Relaxed structures: NbFeB

One point defect at a time was put into NbFeB: B vacancy (6-fold site); Fe vacancy. The perfect cell has 27 atoms. Its lattice was held, and the atoms relaxed.

NbFeB (P31m), spin-polarized, relaxed in PBEsol (VASP):
{"group": "P31m", "cell": {"a": 5.92, "c": 3.174}, "sites": [["B", "1a", 0, 0, 0.5001], ["B", "2b", "1/3", "2/3", 0.9998], ["Fe", "3c", 0, 0.7612, 0.0002], ["Nb", "3c", 0, 0.4111, 0.4999]]}

A neutral B vacancy (6-fold site) in NbFeB (P31m), 27-atom cell, spin-polarized, relaxed in PBEsol (VASP):
{"group": "R3m", "cell": {"a": 10.253, "c": 9.521}, "sites": [["B", "3a", 0, 0, 0.5033], ["B", "3a", 0, 0, 0.8271], ["B", "18c", 0.0019, 0.3344, 0.0004], ["Fe", "9b", 0.1611, 0.0806, 0.9878], ["Fe", "9b", 0.1619, 0.0809, 0.6638], ["Fe", "9b", 0.1639, 0.082, 0.3475], ["Nb", "9b", 0.0538, 0.5269, 0.4991], ["Nb", "9b", 0.0576, 0.5288, 0.1682], ["Nb", "9b", 0.0754, 0.5377, 0.8339]]}

A neutral Fe vacancy in NbFeB (P31m), 27-atom cell, spin-polarized, relaxed in PBEsol (VASP):
26
Lattice="2.9599 -5.1267 -3.1736 -5.9198 0 -3.1736 2.9599 5.1267 -3.1736" pbc="T T T"
B 0.015 0.027 -7.987
Fe 1.398 -0.027 -6.367
Fe -0.723 1.197 -6.367
B 2.944 -1.717 -6.342
B -2.959 1.691 -6.342
B 2.947 1.696 -6.342
B -0.005 3.4 -6.342
Nb -1.725 -2.987 -4.802
Nb 1.145 -2.075 -4.791
Nb -2.369 -0.046 -4.791
Nb 1.207 2.09 -4.758
B 0.023 0.039 -4.695
Nb 3.507 -0.015 -4.742
Nb -1.766 3.03 -4.742
Fe 2.244 -3.871 -3.219
B 2.858 -1.717 -3.194
Fe -4.474 0.008 -3.219
B -2.916 1.616 -3.194
Fe 2.254 3.904 -3.191
Fe -0.703 -1.218 -3.144
Fe 1.424 0.02 -3.109
Fe -0.695 1.243 -3.109
Nb 1.208 -2.122 -1.583
Nb -2.442 -0.015 -1.583
B 0.016 0.028 -1.572
Nb 1.254 2.172 -1.549
